Relaxed structures: SiSn

Films of SiSn with (010) faces were cut to different thicknesses. Hydrogen caps every broken bond. The in-plane lattice was held at the bulk's, and all atoms relaxed.

SiSn (Amm2), relaxed in PBE:
{"group": "Amm2", "cell": {"a": 4.275, "b": 8.579, "c": 12.185}, "sites": [["Si", "2a", 0, 0, 0.3741], ["Si", "2b", 0.5, 0, 0.2612], ["Si", "4d", 0, 0.2347, 0.4938], ["Sn", "2a", 0, 0, 0.8892], ["Sn", "2b", 0.5, 0, 0.7493], ["Sn", "4e", 0.5, 0.2388, 0.1193]]}

The (010) surface of SiSn (Amm2), 6.4 Å film, hydrogen-capped, relaxed in PBE:
20
Lattice="12.1855 0 0 0 4.2752 0 0 0 20.1552" pbc="T T F"
H 10.134 2.138 6.374
H 3.35 2.138 6.541
H 6.695 0 6.753
H 1.227 0 6.964
Sn 10.956 2.138 7.903
Si 5.825 0 7.981
Sn 4.342 2.138 7.968
Si 0.243 0 8.104
Si 1.534 0 10.078
Sn 7.36 0 10.078
Si 2.794 2.138 10.078
Sn 9.147 2.138 10.078
Si 0.243 0 12.052
Si 5.825 0 12.175
Sn 4.342 2.138 12.187
Sn 10.956 2.138 12.253
H 1.227 0 13.191
H 6.695 0 13.402
H 3.35 2.138 13.614
H 10.134 2.138 13.781

The (010) surface of SiSn (Amm2), 10.7 Å film, hydrogen-capped, relaxed in PBE:
28
Lattice="12.1855 0 0 0 4.2752 0 0 0 24.4452" pbc="T T F"
H 10.629 2.138 6.208
H 6.38 0 6.689
H 3.092 2.138 6.689
H 1.542 0 7.285
Sn 11.2 2.138 7.847
Si 5.617 0 7.987
Sn 4.138 2.138 8.076
Si 0.428 0 8.299
Sn 9.147 2.138 9.779
Sn 7.363 0 9.913
Si 2.788 2.138 10.326
Si 1.52 0 10.401
Si 0.009 0 12.239
Si 6.102 0 12.206
Sn 10.661 2.138 12.176
Sn 4.568 2.138 12.269
Si 7.613 0 14.044
Si 8.881 2.138 14.119
Sn 1.27 0 14.532
Sn 3.055 2.138 14.666
Si 6.521 0 16.146
Sn 10.231 2.138 16.37
Si 11.71 0 16.459
Sn 5.108 2.138 16.598
H 7.635 0 17.16
H 0.287 0 17.757
H 9.185 2.138 17.757
H 4.536 2.138 18.238

The (010) surface of SiSn (Amm2), 15.0 Å film, hydrogen-capped, relaxed in PBE:
36
Lattice="12.1855 0 0 0 4.2752 0 0 0 28.7352" pbc="T T F"
H 10.609 2.138 6.238
H 3.169 2.138 6.606
H 6.451 0 6.809
H 1.559 0 7.261
Sn 11.217 2.138 7.864
Sn 4.139 2.138 8.047
Si 5.623 0 8.068
Si 0.454 0 8.284
Sn 9.147 2.138 9.783
Sn 7.386 0 9.993
Si 2.795 2.138 10.294
Si 1.51 0 10.403
Si 12.093 0 12.184
Sn 4.685 2.138 12.152
Sn 10.553 2.138 12.231
Si 6.218 0 12.345
Sn 1.277 0 14.368
Si 7.601 0 14.368
Sn 3.023 2.138 14.368
Si 8.928 2.138 14.368
Si 6.218 0 16.39
Sn 10.553 2.138 16.504
Si 12.093 0 16.551
Sn 4.685 2.138 16.583
Si 1.51 0 18.332
Si 2.795 2.138 18.441
Sn 7.386 0 18.742
Sn 9.147 2.138 18.952
Si 0.454 0 20.451
Si 5.623 0 20.667
Sn 4.139 2.138 20.688
Sn 11.217 2.138 20.871
H 1.559 0 21.475
H 6.451 0 21.926
H 3.169 2.138 22.129
H 10.609 2.138 22.497
